Relaxed structures: InB5N6

The amount of C in InB5N6 was varied, by putting it in place of one N atom (site 4 of 4) in cells of 36 and 12 atoms. In each cell the atoms and the lattice relaxed.

C substituting for N (site 4 of 4) in InB5N6 (Cm), 5.56% C, spin-polarized, relaxed in rev-vdW-DF2 (VASP):
36
Lattice="-0.3184 -3.8465 -6.183 -0.3184 3.8465 -6.183 6.7619 3.8465 -0.5068" pbc="T T T"
B 6.013 3.847 -12.33
C 5.701 3.847 -10.729
B 5.337 2.496 -10.057
B 3.065 1.273 -9.939
N 1.721 1.493 -9.517
N 4.009 2.26 -9.544
In 2.98 3.847 -8.701
In 0.671 0 -8.51
N 4.74 0 -6.684
B 6.264 2.536 -6.599
B 6.264 5.157 -6.599
N 2.497 3.847 -6.526
B 4.008 -1.313 -6.433
B 4.008 1.313 -6.433
N 4.802 2.543 -6.409
N 4.802 5.15 -6.409
B 1.751 -2.538 -6.282
N 0.25 0 -6.323
B 1.751 2.538 -6.282
N 2.548 -1.305 -6.246
N 2.548 1.305 -6.246
N 0.291 -2.541 -6.119
N 0.291 2.541 -6.119
B 4.08 3.847 -5.935
B 1.837 0 -5.763
N 3.853 3.847 -4.371
N 1.645 0 -4.173
B 5.656 1.351 -3.874
B 3.383 2.573 -3.756
B 1.153 -1.287 -3.59
B 1.153 1.287 -3.59
N 6.587 2.376 -3.623
N 6.587 5.317 -3.623
N 4.327 1.587 -3.361
N 2.04 2.354 -3.334
In 5.494 3.847 -2.665

C substituting for N (site 4 of 4) in InB5N6 (Cm), 16.7% C, spin-polarized, relaxed in rev-vdW-DF2 (VASP):
12
Lattice="-2.2412 -3.8583 0.1897 -2.2412 3.8583 0.1897 -2.5123 0 -6.1708" pbc="T T T"
N -4.14 -2.549 -5.908
B -4.928 -1.315 -5.913
B -4.928 1.315 -5.913
N -4.14 2.549 -5.908
B -2.618 0 -5.609
C -2.922 0 -4.001
B -3.317 -1.322 -3.284
B -3.317 1.322 -3.284
N -4.648 -1.504 -2.771
N -4.648 1.504 -2.771
In -1.221 0 -2.166
N -1.681 0 0.005
